CdZnSnO4 (Pmc21)

The starting structure is that of Cd2SnO4 (Pbam), with half of the Cd replaced by Zn in one ordered arrangement.

Method
VASP relaxed the cell in PBE, with PBE PAW potentials (O, Zn, Cd, Sn_d), a 520 eV cutoff, Gaussian smearing of 0.02 eV. That geometry also served for the hybrid HSE06 (VASP). A copy was also relaxed with the machine-learned potential MACE-MPA-0+D3(BJ).

Computing times, on virtual CPUs of a shared server
Method | k-points | One run
PBE (VASP) | 8×5×2 | 3.7 min on 2 CPUs
r2SCAN+rVV10 (VASP) | 8×5×2 | 10 min on 8 CPUs
HSE06 (VASP) | 4×3×1 | 7.7 min on 4 CPUs
MACE-MPA-0+D3(BJ) | n/a | under 1 s on 1 CPU
One run is the wall time to compute the 14-atom cell from scratch, at fixed geometry with those k-points, plus any analysis of its bands, orbitals and charges, which differs between methods.

Properties
Property | Method and value
Band gap (eV) | PBE gives 0.54, HSE06 gives 1.99
Formation energy (eV/atom) | PBE gives −1.364, MACE-MPA-0+D3(BJ) gives −1.592
Volume per atom (Å³) | PBE gives 13.47, MACE-MPA-0+D3(BJ) gives 12.09
Harmonic-mean electron mass (m_e) | PBE gives 0.167

In PBE the gap is direct; the valence edge is mainly O p. Local-orbital PW91 in the program SIESTA has no result, as its relaxation didn't settle in 14 steps.

Stability
At 0 K, MACE-MPA-0+D3(BJ) finds it unstable against strain.

Structure
The crystal is orthorhombic (Pmc21). Its primitive cell in POSCAR format:
CdZnSnO4
1.0
3.2929 0 0
0 5.2911 0
0 0 10.8207
O Zn Cd Sn
8 2 2 2
Direct
0 0.9715 0.8536
0 0.5212 0.1664
0 0.4788 0.6664
0 0.0285 0.3536
0.5 0.045 0.5947
0.5 0.4777 0.4549
0.5 0.955 0.0947
0.5 0.5223 0.9549
0.5 0.6858 0.6241
0.5 0.3142 0.1241
0.5 0.7728 0.301
0.5 0.2272 0.801
0 0.7597 0.0052
0 0.2403 0.5052